Relaxed structures: Sc3In3Ga2N8

One point defect at a time was put into Sc3In3Ga2N8: N vacancy (site 5 of 8); In-on-Ga antisite (6-fold site); In-on-Ga antisite (5-fold site). The perfect cell has 48 atoms. Its lattice was held, and the atoms relaxed.

A neutral N vacancy (site 5 of 8) in Sc3In3Ga2N8 (Cm), 48-atom cell, relaxed in r2SCAN:
47
Lattice="-4.981 6.8118 0.0476 4.981 6.8118 -0.0476 4.1062 0 -8.1717" pbc="T T T"
N 4.058 6.812 -8.169
N 4.035 2.205 -8.116
N 4.035 11.419 -8.116
In 6.1 6.812 -7.213
N 6.051 4.54 -7.146
In 1.106 4.558 -7.138
N 1.111 6.812 -7.071
In 1.106 9.066 -7.138
N 6.051 9.084 -7.146
Sc 3.17 6.812 -6.275
Sc 3.095 2.241 -6.186
Sc 3.095 11.383 -6.186
N 3.152 4.537 -6.111
N 3.152 9.086 -6.111
N -1.843 6.812 -5.99
Sc 5.093 4.539 -5.131
Sc 0.106 6.812 -5.061
N 5.151 6.812 -5.08
Sc 5.093 9.085 -5.131
N 0.217 4.568 -4.992
N 0.217 9.055 -4.992
Ga 2.154 4.378 -4.298
Ga 7.08 6.812 -4.31
Ga 2.154 9.246 -4.298
N 2.053 2.321 -4.134
N 2.053 11.302 -4.134
N 3.833 4.554 -3.157
N 3.833 9.07 -3.157
N -1.225 6.812 -3.107
In 3.939 6.812 -3.124
In -0.929 4.568 -3.018
In -0.929 9.055 -3.018
In 1.088 6.812 -2.164
In 1.017 2.249 -2.036
In 1.017 11.374 -2.036
N 5.901 6.812 -1.919
N 0.93 4.465 -1.798
N 0.93 9.158 -1.798
Sc 2.966 4.53 -1.054
Sc 2.966 9.094 -1.054
Sc -2.004 6.812 -1.033
N 3.084 6.812 -0.967
N -1.895 4.544 -0.919
N -1.895 9.08 -0.919
Ga 4.977 6.812 -0.094
Ga 0.009 4.546 -0.016
Ga 0.009 9.078 -0.016

A neutral N vacancy (site 5 of 8) in Sc3In3Ga2N8 (Cm), 48-atom cell, relaxed in PBEsol:
47
Lattice="-4.9672 6.7954 0.0434 4.9672 6.7954 -0.0434 4.0883 0 -8.1328" pbc="T T T"
N 4.014 2.228 -8.076
N 4.034 6.795 -8.128
N 4.014 11.363 -8.076
In 6.074 6.795 -7.178
In 1.101 4.545 -7.103
N 6.031 4.53 -7.111
In 1.101 9.046 -7.103
N 6.031 9.061 -7.111
N 1.102 6.795 -7.042
Sc 3.158 6.795 -6.245
Sc 3.073 2.248 -6.148
N 3.137 4.532 -6.071
N 3.137 9.058 -6.071
Sc 3.073 11.343 -6.148
N -1.833 6.795 -5.982
Sc 5.066 4.526 -5.102
Sc 0.078 6.795 -5.055
N 5.114 6.795 -5.06
Sc 5.066 9.064 -5.102
N 0.194 4.557 -4.979
N 0.194 9.034 -4.979
Ga 2.124 4.381 -4.252
Ga 7.043 6.795 -4.274
Ga 2.124 9.21 -4.252
N 2.039 2.306 -4.123
N 2.039 11.285 -4.123
N 3.823 4.544 -3.138
N -1.204 6.795 -3.101
In 3.942 6.795 -3.097
N 3.823 9.046 -3.138
In -0.932 4.554 -3.009
In -0.932 9.036 -3.009
In 1.091 6.795 -2.174
In 1.016 2.244 -2.027
In 1.016 11.347 -2.027
N 5.896 6.795 -1.904
N 0.943 4.462 -1.814
N 0.943 9.129 -1.814
Sc 2.965 4.52 -1.046
Sc -1.988 6.795 -1.033
N 3.087 6.795 -0.958
Sc 2.965 9.07 -1.046
N -1.884 4.533 -0.919
N -1.884 9.058 -0.919
Ga 4.97 6.795 -0.061
Ga 0.017 4.523 -0.011
Ga 0.017 9.068 -0.011

A neutral In-on-Ga antisite (6-fold site) in Sc3In3Ga2N8 (Cm), 48-atom cell, relaxed in r2SCAN:
48
Lattice="-4.981 6.8118 0.0476 4.981 6.8118 -0.0476 4.1062 0 -8.1717" pbc="T T T"
N 4.048 2.345 -8.14
In -0.865 6.812 -8.102
N 4.055 6.812 -8.141
N 4.048 11.279 -8.14
N 6.042 4.546 -7.168
In 6.072 6.812 -7.164
N 6.042 9.077 -7.168
In 1.127 4.525 -7.132
N 1.129 6.812 -7.116
In 1.127 9.098 -7.132
Sc 3.101 6.812 -6.16
Sc 3.08 2.269 -6.127
N 3.129 4.535 -6.078
N 3.129 9.089 -6.078
Sc 3.08 11.354 -6.127
N -1.884 6.812 -5.968
Sc 5.08 4.543 -5.135
N 5.138 6.812 -5.092
Sc 5.08 9.081 -5.135
N 0.176 4.545 -5.031
Sc 0.103 6.812 -5.038
N 0.176 9.078 -5.031
Ga 2.126 4.531 -4.267
Ga 2.126 9.093 -4.267
Ga 7.035 6.812 -4.169
N 2.037 2.311 -4.131
N 2.04 6.812 -4.137
N 2.037 11.313 -4.131
N 3.859 4.542 -3.144
N -1.067 6.812 -3.09
In 4.009 6.812 -3.118
N 3.859 9.082 -3.144
In -0.951 4.538 -3.045
In -0.951 9.085 -3.045
In 1.029 2.289 -2.066
N -3.909 6.812 -2.079
In 1.02 6.812 -2.053
In 1.029 11.334 -2.066
N 0.95 4.535 -1.87
N 0.95 9.089 -1.87
Sc 2.968 4.527 -1.068
Sc 2.968 9.097 -1.068
Sc -1.943 6.812 -1.008
N 3.026 6.812 -1.027
N -1.904 4.545 -0.937
N -1.904 9.078 -0.937
Ga 0.022 4.512 -0.028
Ga 0.022 9.111 -0.028

A neutral In-on-Ga antisite (6-fold site) in Sc3In3Ga2N8 (Cm), 48-atom cell, relaxed in PBEsol:
48
Lattice="-4.9672 6.7954 0.0434 4.9672 6.7954 -0.0434 4.0883 0 -8.1328" pbc="T T T"
N 4.025 2.34 -8.102
In -0.865 6.795 -8.063
N 4.034 6.795 -8.103
N 4.025 11.251 -8.102
In 1.119 4.513 -7.098
N 6.029 4.536 -7.129
N 1.128 6.795 -7.083
In 6.055 6.795 -7.127
In 1.119 9.078 -7.098
N 6.029 9.055 -7.129
Sc 3.067 2.264 -6.098
N 3.129 4.525 -6.059
Sc 3.088 6.795 -6.127
N 3.129 9.066 -6.059
Sc 3.067 11.327 -6.098
N -1.876 6.795 -5.939
Sc 5.06 4.533 -5.107
N 5.114 6.795 -5.07
Sc 5.06 9.057 -5.107
N 0.165 4.535 -5.013
Sc 0.096 6.795 -5.018
N 0.165 9.056 -5.013
Ga 2.105 4.521 -4.236
Ga 2.105 9.07 -4.236
N 2.025 2.308 -4.119
N 2.03 6.795 -4.127
Ga 7.009 6.795 -4.146
N 2.025 11.283 -4.119
N 3.842 4.531 -3.13
N -1.068 6.795 -3.079
In 3.995 6.795 -3.101
N 3.842 9.06 -3.13
In -0.954 4.528 -3.032
In -0.954 9.063 -3.032
In 1.023 2.285 -2.054
N -3.893 6.795 -2.082
In 1.023 11.306 -2.054
In 1.015 6.795 -2.046
N 0.951 4.526 -1.866
N 0.951 9.065 -1.866
Sc 2.96 4.515 -1.061
Sc 2.96 9.076 -1.061
Sc -1.939 6.795 -1.006
N 3.02 6.795 -1.02
N -1.898 4.536 -0.934
N -1.898 9.055 -0.934
Ga 0.019 4.511 -0.009
Ga 0.019 9.08 -0.009

A neutral In-on-Ga antisite (5-fold site) in Sc3In3Ga2N8 (Cm), 48-atom cell, relaxed in r2SCAN:
48
Lattice="-4.981 6.8118 0.0476 4.981 6.8118 -0.0476 4.1062 0 -8.1717" pbc="T T T"
N 4.05 2.241 -8.149
Ga -0.871 6.812 -8.095
N 4.052 6.812 -8.131
N 4.05 11.383 -8.149
N 6.035 4.545 -7.168
In 6.091 6.812 -7.19
N 6.035 9.079 -7.168
In 1.106 4.538 -7.144
N 1.056 6.812 -7.149
In 1.106 9.086 -7.144
Sc 3.099 2.26 -6.187
Sc 3.099 11.364 -6.187
N 3.125 4.526 -6.11
N -1.811 6.812 -6.116
Sc 3.089 6.812 -6.143
N 3.125 9.098 -6.11
Sc 5.063 4.527 -5.147
Sc 0.117 6.812 -5.074
N 5.043 6.812 -5.135
Sc 5.063 9.096 -5.147
N 0.165 4.545 -5.036
N 0.165 9.079 -5.036
Ga 2.129 4.497 -4.281
Ga 2.129 9.126 -4.281
In 7.029 6.812 -4.155
N 2.033 2.364 -4.12
N 2.042 6.812 -4.146
N 2.033 11.26 -4.12
N 3.862 4.546 -3.151
N 3.862 9.078 -3.151
In 3.994 6.812 -3.088
In -0.933 4.528 -3.034
N -0.985 6.812 -3.043
In -0.933 9.096 -3.034
In 1.041 6.812 -2.058
In 1.019 2.292 -2.023
In 1.019 11.331 -2.023
N -3.983 6.812 -1.913
N 0.955 4.537 -1.839
N 0.955 9.087 -1.839
Sc 2.991 4.541 -1.067
Sc 2.991 9.082 -1.067
Sc -1.969 6.812 -0.973
N 3.096 6.812 -0.989
N -1.885 4.541 -0.93
N -1.885 9.083 -0.93
Ga 0.016 4.579 -0.014
Ga 0.016 9.045 -0.014

A neutral In-on-Ga antisite (5-fold site) in Sc3In3Ga2N8 (Cm), 48-atom cell, relaxed in PBEsol:
48
Lattice="-4.9672 6.7954 0.0434 4.9672 6.7954 -0.0434 4.0883 0 -8.1328" pbc="T T T"
N 4.027 2.257 -8.11
Ga 4.103 4.553 -8.132
Ga -0.87 6.795 -8.058
N 4.03 6.795 -8.094
Ga 4.103 9.038 -8.132
N 4.027 11.334 -8.11
In 6.069 6.795 -7.155
In 1.1 4.527 -7.109
N 6.024 4.534 -7.128
N 1.053 6.795 -7.116
In 1.1 9.064 -7.109
N 6.024 9.057 -7.128
Sc 3.082 2.258 -6.152
Sc 3.082 11.333 -6.152
N 3.122 4.518 -6.085
N -1.799 6.795 -6.096
Sc 3.075 6.795 -6.118
N 3.122 9.073 -6.085
Sc 5.043 4.518 -5.12
Sc 0.107 6.795 -5.053
N 5.019 6.795 -5.112
Sc 5.043 9.072 -5.12
N 0.153 4.535 -5.017
N 0.153 9.056 -5.017
Ga 2.108 4.499 -4.248
Ga 2.108 9.092 -4.248
N 2.022 2.359 -4.11
N 2.031 6.795 -4.133
In 7.003 6.795 -4.137
N 2.022 11.232 -4.11
N 3.846 4.537 -3.136
In 3.981 6.795 -3.07
N 3.846 9.054 -3.136
In -0.936 4.516 -3.023
N -0.99 6.795 -3.035
In -0.936 9.075 -3.023
In 1.016 2.287 -2.016
In 1.035 6.795 -2.044
In 1.016 11.304 -2.016
N -3.976 6.795 -1.897
N 0.959 4.53 -1.839
N 0.959 9.061 -1.839
Sc 2.983 4.53 -1.059
Sc 2.983 9.061 -1.059
Sc -1.96 6.795 -0.975
N 3.097 6.795 -0.977
N -1.882 4.53 -0.93
N -1.882 9.06 -0.93
